Cubic TiAg3Se4 from first principles

The starting structure is a calculated one, made by putting other elements into a structure from the Materials Project or the Crystallography Open Database and relaxing it with the learned potential PET-OMat.

r2SCAN: meta-GGA DFT (VASP), gave the structure
HSE06: hybrid DFT (VASP), at the r2SCAN geometry
PBEsol: plane-wave DFT (VASP), relaxed for itself
MACE-MPA-0: machine-learned potential, relaxed for itself

Computing times, on virtual CPUs of a shared Intel Xeon server
Method | k-points | One run
r2SCAN (VASP) | 6×6×6 | not given
r2SCAN (GPAW) | 6×6×6 | 5.6 min on 8 CPUs
PBEsol (VASP) | 6×6×6 | not given
SCAN (VASP) | 6×6×6 | not given
mBEEF (VASP) | 6×6×6 | not given
HSE06 (VASP) | 6×6×6 | not given
MACE-MPA-0 | n/a | under 1 s on 1 CPU
One run is the wall time to compute the 8-atom cell from scratch, at fixed geometry with those k-points, plus any analysis of its bands, orbitals and charges, which differs between methods. HSE06 (VASP) takes its exact exchange from every second k-point along each axis.

HSE06 tends to make a metal's bands too wide and its moments too large, so a GGA is often nearer to measurement. The density of states is a broadened average over interpolated bands, and can be 20% or more from the value at the Fermi level itself.

Cubic, P-43m (No. 215), with a = 6.210 Å
Ti 1b (1/2, 1/2, 1/2)
Se 4e (0.274, 0.274, 0.274)
Ag 3c (0, 1/2, 1/2)

At 0 K, PBEsol finds no imaginary vibration at the zone centre.

Property | Method and value
Formation energy (eV/atom) | r2SCAN gives −0.521, PBEsol gives −0.407, MACE-MPA-0 gives −0.467
Volume per atom (Å³) | r2SCAN gives 29.93, PBEsol gives 28.38, MACE-MPA-0 gives 31.03
Bulk modulus (GPa) | PBEsol gives 25, MACE-MPA-0 gives 15
Density of states at E_F (states/eV per atom) | r2SCAN gives 0.67, HSE06 gives 0.49, PBEsol gives 0.75
Shear modulus (GPa) | PBEsol gives 7, MACE-MPA-0 gives 8
Debye temperature from elasticity (K) | PBEsol gives 129, MACE-MPA-0 gives 136
Highest phonon at Γ (cm⁻¹) | PBEsol gives 317, MACE-MPA-0 gives 269

It has no band gap in r2SCAN, and the states at the Fermi level are mainly Se p and Ag d. It has none in HSE06 either.